Crystal record: LiTaRhIn (F-43m)

LiTaRhIn was derived from LiTaRhAl (F-43m) by replacing Al by In.

Method
We optimised the atoms and lattice with plane-wave r2SCAN in VASP, keeping the symmetry. We then ran the hybrid HSE06 (VASP) on the result.

Computing times, on virtual CPUs of a shared Intel Xeon server
Method | k-points | One run
r2SCAN (VASP) | 9×9×9 | not given
MS2 (GPAW) | 9×9×9 | 98 s on 2 CPUs
mTASK (VASP) | 9×9×9 | not given
DD-PBE0 (VASP) | 5×5×5 | not given
HSE06 (VASP) | 5×5×5 | not given
PBEsol+DMFT (w2dynamics) | 16×16×16 | not given
One run is the wall time to compute the 4-atom cell from scratch, at fixed geometry with those k-points, plus any analysis of its bands, orbitals and charges, which differs between methods. One run of DD-PBE0 (VASP) leaves out the run for its permittivity. DMFT's k-points and times are for primitive cells, which can have fewer atoms, and one run covers its bands and all the iterations of its loop.

A mobility here is the drift mobility that phonons alone allow, with no impurities, defects or alloy disorder; a Hall mobility can be 0.6 to 2 times that. It is from the Boltzmann equation at the r2SCAN geometry, with bands fitted to a separate HSE06 run and spin–orbit coupling added. The phonons and couplings are PBEsol's, as the program for them takes no meta-GGA. The phonons are adjusted to match the speeds of sound and zone-centre vibrations of r2SCAN (VASP), and PBEsol's permittivity is lowered by a rule tuned to measured ones. In tests with r2SCAN the mobility was 0.7 to 1.2 times the highest measured one for the purest crystals (Si, Ge, GaAs and InP). Across 33 crystals this ratio was typically 1.3, as it was with PBEsol, and between 0.8 and 5 in four cases out of five. A change of under about 10% can be numerical. A review of the runs doubts the hole mobility at 300 K (mean over directions) from r2SCAN (VASP), as the result may have an error that comes from the set-up or the analysis.

Structure
The crystal is cubic (F-43m). Its primitive cell in JSON:
{"lattice_angstrom": [[0.0, 3.1507, 3.1507], [3.1507, 0.0, 3.1507], [3.1507, 3.1507, 0.0]], "species": ["Li", "In", "Rh", "Ta"], "fractional": [[0.0, 0.0, 0.0], [0.25, 0.25, 0.25], [0.5, 0.5, 0.5], [0.75, 0.75, 0.75]]}

Properties
Method | Band gap (eV) | Formation energy (eV/atom) | Volume per atom (Å³) | Hole mobility at 300 K (mean over directions), in cm²/(V s)
r2SCAN | 1.19 | −0.412 | 15.64 | 205
HSE06 | 1.59 | n/a | n/a | n/a

In r2SCAN the gap is indirect; the valence edge is mainly Rh d and In p; the conduction edge is mainly Ta d. Dynamical mean-field theory (PBEsol+DMFT in w2dynamics; U = 4.5 eV and J = 0.67 eV on Rh d) describes the paramagnet at 600 K. Such results depend on U and J, and a gap is typically 0.6 eV off. The paramagnet is an insulator, whose states are 18% Rh d just below the gap and 18% just above. It has a gap of about 1.1 eV and no large unscreened d moment.

Stability
At 0 K, r2SCAN finds no imaginary vibration at the zone centre.